Relaxed structures: MgCd2Zn3Te6

Biaxial strain was applied to MgCd2Zn3Te6 in the (010) plane. Positive strain is tensile. Indices refer to the conventional cell of the ordered crystal (Cm). On the hexagonal axes of the simpler crystal in which Mg and Cd aren't told apart, (010) is of the type {11-20}. The atoms and the rest of the lattice relaxed, so that the only stress is the imposed one.

MgCd2Zn3Te6 (Cm), relaxed in PBEsol (VASP):
{"group": "Cm", "cell": {"a": 14.807, "b": 4.427, "c": 12.53, "beta": 115.61}, "sites": [["Cd", "2a", 0.0014, 0, 0.998], ["Cd", "2a", 0.1691, 0.5, 0.334], ["Mg", "2a", 0.3356, 0, 0.6673], ["Te", "2a", 0.0048, 0.5, 0.6235], ["Te", "2a", 0.1609, 0, 0.4631], ["Te", "2a", 0.1728, 0, 0.9565], ["Te", "2a", 0.3249, 0.5, 0.7904], ["Te", "2a", 0.3394, 0.5, 0.2902], ["Te", "2a", 0.4929, 0, 0.1268], ["Zn", "2a", 0.1658, 0.5, 0.833], ["Zn", "2a", 0.3329, 0, 0.167], ["Zn", "2a", 0.4994, 0.5, 0.5003]]}

MgCd2Zn3Te6 (Cm), -0.75% biaxial strain in the (010) plane, relaxed in r2SCAN (VASP):
{"group": "Cm", "cell": {"a": 14.796, "b": 4.489, "c": 12.537, "beta": 115.56}, "sites": [["Cd", "2a", 0.0015, 0, 0.9987], ["Cd", "2a", 0.1694, 0.5, 0.3355], ["Mg", "2a", 0.3354, 0, 0.6686], ["Te", "2a", 0.0035, 0.5, 0.623], ["Te", "2a", 0.1617, 0, 0.4641], ["Te", "2a", 0.173, 0, 0.9554], ["Te", "2a", 0.3251, 0.5, 0.7887], ["Te", "2a", 0.3396, 0.5, 0.2894], ["Te", "2a", 0.4931, 0, 0.1265], ["Zn", "2a", 0.1658, 0.5, 0.8326], ["Zn", "2a", 0.3326, 0, 0.1669], ["Zn", "2a", 0.4993, 0.5, 0.5008]]}

MgCd2Zn3Te6 (Cm), -0.75% biaxial strain in the (010) plane, relaxed in PBEsol (VASP):
{"group": "Cm", "cell": {"a": 14.696, "b": 4.456, "c": 12.436, "beta": 115.61}, "sites": [["Cd", "2a", 0.3305, 0, 0.6648], ["Cd", "2a", 0.4984, 0.5, 0.0009], ["Mg", "2a", 0.164, 0.5, 0.3315], ["Te", "2a", 0.007, 0.5, 0.8736], ["Te", "2a", 0.1606, 0, 0.7107], ["Te", "2a", 0.1751, 0, 0.2102], ["Te", "2a", 0.3273, 0.5, 0.0444], ["Te", "2a", 0.3389, 0.5, 0.5371], ["Te", "2a", 0.4953, 0, 0.3774], ["Zn", "2a", 0.0008, 0, 0.4994], ["Zn", "2a", 0.1675, 0.5, 0.8329], ["Zn", "2a", 0.3344, 0, 0.1668]]}

MgCd2Zn3Te6 (Cm), -1.5% biaxial strain in the (010) plane, relaxed in r2SCAN (VASP):
{"group": "Cm", "cell": {"a": 14.684, "b": 4.519, "c": 12.442, "beta": 115.56}, "sites": [["Cd", "2a", 0.0021, 0, 0.9998], ["Cd", "2a", 0.1698, 0.5, 0.3371], ["Mg", "2a", 0.3355, 0, 0.6698], ["Te", "2a", 0.003, 0.5, 0.6219], ["Te", "2a", 0.1616, 0, 0.4639], ["Te", "2a", 0.1732, 0, 0.9543], ["Te", "2a", 0.3254, 0.5, 0.7881], ["Te", "2a", 0.3394, 0.5, 0.2884], ["Te", "2a", 0.4934, 0, 0.1261], ["Zn", "2a", 0.1654, 0.5, 0.8321], ["Zn", "2a", 0.3326, 0, 0.1673], ["Zn", "2a", 0.4986, 0.5, 0.5011]]}

MgCd2Zn3Te6 (Cm), -1.5% biaxial strain in the (010) plane, relaxed in PBEsol (VASP):
{"group": "Cm", "cell": {"a": 14.585, "b": 4.487, "c": 12.342, "beta": 115.61}, "sites": [["Cd", "2a", 0.0019, 0, 0.0004], ["Cd", "2a", 0.1701, 0.5, 0.3369], ["Mg", "2a", 0.3366, 0, 0.67], ["Te", "2a", 0.0043, 0.5, 0.6212], ["Te", "2a", 0.1615, 0, 0.463], ["Te", "2a", 0.1724, 0, 0.9544], ["Te", "2a", 0.325, 0.5, 0.7893], ["Te", "2a", 0.3392, 0.5, 0.288], ["Te", "2a", 0.4933, 0, 0.1263], ["Zn", "2a", 0.165, 0.5, 0.8331], ["Zn", "2a", 0.332, 0, 0.167], ["Zn", "2a", 0.4987, 0.5, 0.5005]]}

MgCd2Zn3Te6 (Cm), -2.25% biaxial strain in the (010) plane, relaxed in r2SCAN (VASP):
{"group": "Cm", "cell": {"a": 14.572, "b": 4.55, "c": 12.347, "beta": 115.56}, "sites": [["Cd", "2a", 0.0024, 0, 0.0012], ["Cd", "2a", 0.17, 0.5, 0.3386], ["Mg", "2a", 0.336, 0, 0.6709], ["Te", "2a", 0.0029, 0.5, 0.6209], ["Te", "2a", 0.1617, 0, 0.4637], ["Te", "2a", 0.1731, 0, 0.9532], ["Te", "2a", 0.3257, 0.5, 0.7875], ["Te", "2a", 0.339, 0.5, 0.2873], ["Te", "2a", 0.4935, 0, 0.1258], ["Zn", "2a", 0.1655, 0.5, 0.8322], ["Zn", "2a", 0.3322, 0, 0.1676], ["Zn", "2a", 0.498, 0.5, 0.5012]]}

MgCd2Zn3Te6 (Cm), -2.25% biaxial strain in the (010) plane, relaxed in PBEsol (VASP):
{"group": "Cm", "cell": {"a": 14.474, "b": 4.52, "c": 12.248, "beta": 115.61}, "sites": [["Cd", "2a", 0.0022, 0, 0.0021], ["Cd", "2a", 0.1707, 0.5, 0.3387], ["Mg", "2a", 0.3373, 0, 0.6719], ["Te", "2a", 0.0038, 0.5, 0.6196], ["Te", "2a", 0.1621, 0, 0.4632], ["Te", "2a", 0.172, 0, 0.9529], ["Te", "2a", 0.3252, 0.5, 0.7889], ["Te", "2a", 0.3389, 0.5, 0.2865], ["Te", "2a", 0.4936, 0, 0.1263], ["Zn", "2a", 0.1644, 0.5, 0.8328], ["Zn", "2a", 0.3315, 0, 0.1668], ["Zn", "2a", 0.4983, 0.5, 0.5003]]}

MgCd2Zn3Te6 (Cm), -2.25% biaxial strain in the (010) plane, other dimensions held, relaxed in r2SCAN (VASP):
{"group": "Cm", "cell": {"a": 14.572, "b": 4.461, "c": 12.347, "beta": 115.56}, "sites": [["Cd", "2a", 0.0022, 0, 0.9994], ["Cd", "2a", 0.1697, 0.5, 0.3365], ["Mg", "2a", 0.336, 0, 0.6694], ["Te", "2a", 0.0033, 0.5, 0.6221], ["Te", "2a", 0.1617, 0, 0.4644], ["Te", "2a", 0.1734, 0, 0.9543], ["Te", "2a", 0.3253, 0.5, 0.7879], ["Te", "2a", 0.3395, 0.5, 0.2888], ["Te", "2a", 0.4928, 0, 0.1263], ["Zn", "2a", 0.1655, 0.5, 0.8321], ["Zn", "2a", 0.3318, 0, 0.1676], ["Zn", "2a", 0.4988, 0.5, 0.5012]]}

MgCd2Zn3Te6 (Cm), -2.25% biaxial strain in the (010) plane, other dimensions held, relaxed in PBEsol (VASP):
{"group": "Cm", "cell": {"a": 14.474, "b": 4.427, "c": 12.248, "beta": 115.61}, "sites": [["Cd", "2a", 0.3295, 0, 0.6632], ["Cd", "2a", 0.498, 0.5, 0.0002], ["Mg", "2a", 0.1628, 0.5, 0.33], ["Te", "2a", 0.0068, 0.5, 0.8732], ["Te", "2a", 0.1607, 0, 0.712], ["Te", "2a", 0.1753, 0, 0.2108], ["Te", "2a", 0.3274, 0.5, 0.0457], ["Te", "2a", 0.3383, 0.5, 0.5361], ["Te", "2a", 0.4958, 0, 0.3788], ["Zn", "2a", 0.0016, 0, 0.4997], ["Zn", "2a", 0.1683, 0.5, 0.8332], ["Zn", "2a", 0.3354, 0, 0.1671]]}
